Relaxed structures: Si8Ge3C3Sn2

Hydrostatic pressure was applied to Si8Ge3C3Sn2. The atoms and the lattice relaxed at each pressure.

Si8Ge3C3Sn2 (Pm), at 1.5 GPa, relaxed in r2SCAN (VASP):
{"group": "Pm", "cell": {"a": 6.424, "b": 3.639, "c": 12.259, "beta": 99.58}, "sites": [["C", "1a", 0.1402, 0, 0.371], ["C", "1a", 0.3768, 0, 0.1466], ["C", "1a", 0.6027, 0, 0.8625], ["Ge", "1b", 0.1151, 0.5, 0.8631], ["Ge", "1b", 0.632, 0.5, 0.3734], ["Ge", "1b", 0.8796, 0.5, 0.1401], ["Si", "1a", 0.1059, 0, 0.2067], ["Si", "1a", 0.5575, 0, 0.7029], ["Si", "1a", 0.8607, 0, 0.4233], ["Si", "1a", 0.8641, 0, 0.6171], ["Si", "1b", 0.0631, 0.5, 0.6757], ["Si", "1b", 0.2884, 0.5, 0.4264], ["Si", "1b", 0.3768, 0.5, 0.6191], ["Si", "1b", 0.5266, 0.5, 0.1855], ["Sn", "1a", 0.3389, 0, 0.9601], ["Sn", "1b", 0.7715, 0.5, 0.9265]]}

Si8Ge3C3Sn2 (Pm), at 1.5 GPa, relaxed in PBEsol (VASP):
{"group": "Pm", "cell": {"a": 6.407, "b": 3.621, "c": 12.238, "beta": 99.71}, "sites": [["C", "1a", 0.1443, 0, 0.371], ["C", "1a", 0.3779, 0, 0.147], ["C", "1a", 0.6013, 0, 0.864], ["Ge", "1b", 0.1124, 0.5, 0.8616], ["Ge", "1b", 0.6339, 0.5, 0.3736], ["Ge", "1b", 0.8798, 0.5, 0.142], ["Si", "1a", 0.109, 0, 0.2072], ["Si", "1a", 0.556, 0, 0.7048], ["Si", "1a", 0.8594, 0, 0.6155], ["Si", "1a", 0.8653, 0, 0.4221], ["Si", "1b", 0.0618, 0.5, 0.6736], ["Si", "1b", 0.2883, 0.5, 0.4252], ["Si", "1b", 0.3777, 0.5, 0.6181], ["Si", "1b", 0.5241, 0.5, 0.1848], ["Sn", "1a", 0.3382, 0, 0.9614], ["Sn", "1b", 0.7703, 0.5, 0.9281]]}

Si8Ge3C3Sn2 (Pm), at 3 GPa, relaxed in r2SCAN (VASP):
{"group": "Pm", "cell": {"a": 6.395, "b": 3.62, "c": 12.21, "beta": 99.6}, "sites": [["C", "1a", 0.1408, 0, 0.3711], ["C", "1a", 0.377, 0, 0.1468], ["C", "1a", 0.6024, 0, 0.8628], ["Ge", "1b", 0.115, 0.5, 0.8628], ["Ge", "1b", 0.6321, 0.5, 0.3735], ["Ge", "1b", 0.8795, 0.5, 0.1402], ["Si", "1a", 0.1061, 0, 0.2068], ["Si", "1a", 0.5574, 0, 0.7032], ["Si", "1a", 0.8612, 0, 0.4233], ["Si", "1a", 0.8631, 0, 0.6168], ["Si", "1b", 0.0631, 0.5, 0.6752], ["Si", "1b", 0.2884, 0.5, 0.4262], ["Si", "1b", 0.3772, 0.5, 0.6187], ["Si", "1b", 0.5263, 0.5, 0.1853], ["Sn", "1a", 0.3388, 0, 0.9605], ["Sn", "1b", 0.7717, 0.5, 0.9267]]}

Si8Ge3C3Sn2 (Pm), at 3 GPa, relaxed in PBEsol (VASP):
{"group": "Pm", "cell": {"a": 6.377, "b": 3.601, "c": 12.191, "beta": 99.76}, "sites": [["C", "1a", 0.1453, 0, 0.3712], ["C", "1a", 0.3779, 0, 0.1472], ["C", "1a", 0.6008, 0, 0.8645], ["Ge", "1b", 0.112, 0.5, 0.8609], ["Ge", "1b", 0.6342, 0.5, 0.3736], ["Ge", "1b", 0.8797, 0.5, 0.1423], ["Si", "1a", 0.1093, 0, 0.2074], ["Si", "1a", 0.5558, 0, 0.7054], ["Si", "1a", 0.8578, 0, 0.6152], ["Si", "1a", 0.8661, 0, 0.422], ["Si", "1b", 0.0617, 0.5, 0.6729], ["Si", "1b", 0.2887, 0.5, 0.4249], ["Si", "1b", 0.3783, 0.5, 0.6177], ["Si", "1b", 0.5238, 0.5, 0.1847], ["Sn", "1a", 0.3378, 0, 0.9618], ["Sn", "1b", 0.7707, 0.5, 0.9285]]}

Si8Ge3C3Sn2 (Pm), at 4.5 GPa, relaxed in r2SCAN (VASP):
{"group": "Pm", "cell": {"a": 6.368, "b": 3.603, "c": 12.165, "beta": 99.62}, "sites": [["C", "1a", 0.1415, 0, 0.3712], ["C", "1a", 0.3771, 0, 0.1469], ["C", "1a", 0.6021, 0, 0.8631], ["Ge", "1b", 0.1148, 0.5, 0.8624], ["Ge", "1b", 0.6322, 0.5, 0.3735], ["Ge", "1b", 0.8793, 0.5, 0.1404], ["Si", "1a", 0.1063, 0, 0.2069], ["Si", "1a", 0.5573, 0, 0.7036], ["Si", "1a", 0.8617, 0, 0.4232], ["Si", "1a", 0.8621, 0, 0.6166], ["Si", "1b", 0.063, 0.5, 0.6748], ["Si", "1b", 0.2884, 0.5, 0.426], ["Si", "1b", 0.3776, 0.5, 0.6184], ["Si", "1b", 0.5259, 0.5, 0.1852], ["Sn", "1a", 0.3386, 0, 0.9608], ["Sn", "1b", 0.772, 0.5, 0.927]]}

Si8Ge3C3Sn2 (Pm), at 4.5 GPa, relaxed in PBEsol (VASP):
{"group": "Pm", "cell": {"a": 6.349, "b": 3.582, "c": 12.147, "beta": 99.8}, "sites": [["C", "1a", 0.1463, 0, 0.3714], ["C", "1a", 0.3779, 0, 0.1473], ["C", "1a", 0.6003, 0, 0.865], ["Ge", "1b", 0.1115, 0.5, 0.8601], ["Ge", "1b", 0.6346, 0.5, 0.3735], ["Ge", "1b", 0.8796, 0.5, 0.1425], ["Si", "1a", 0.1096, 0, 0.2076], ["Si", "1a", 0.5556, 0, 0.7061], ["Si", "1a", 0.8562, 0, 0.6149], ["Si", "1a", 0.867, 0, 0.422], ["Si", "1b", 0.0616, 0.5, 0.672], ["Si", "1b", 0.2891, 0.5, 0.4247], ["Si", "1b", 0.379, 0.5, 0.6173], ["Si", "1b", 0.5234, 0.5, 0.1845], ["Sn", "1a", 0.3373, 0, 0.9623], ["Sn", "1b", 0.7711, 0.5, 0.9289]]}
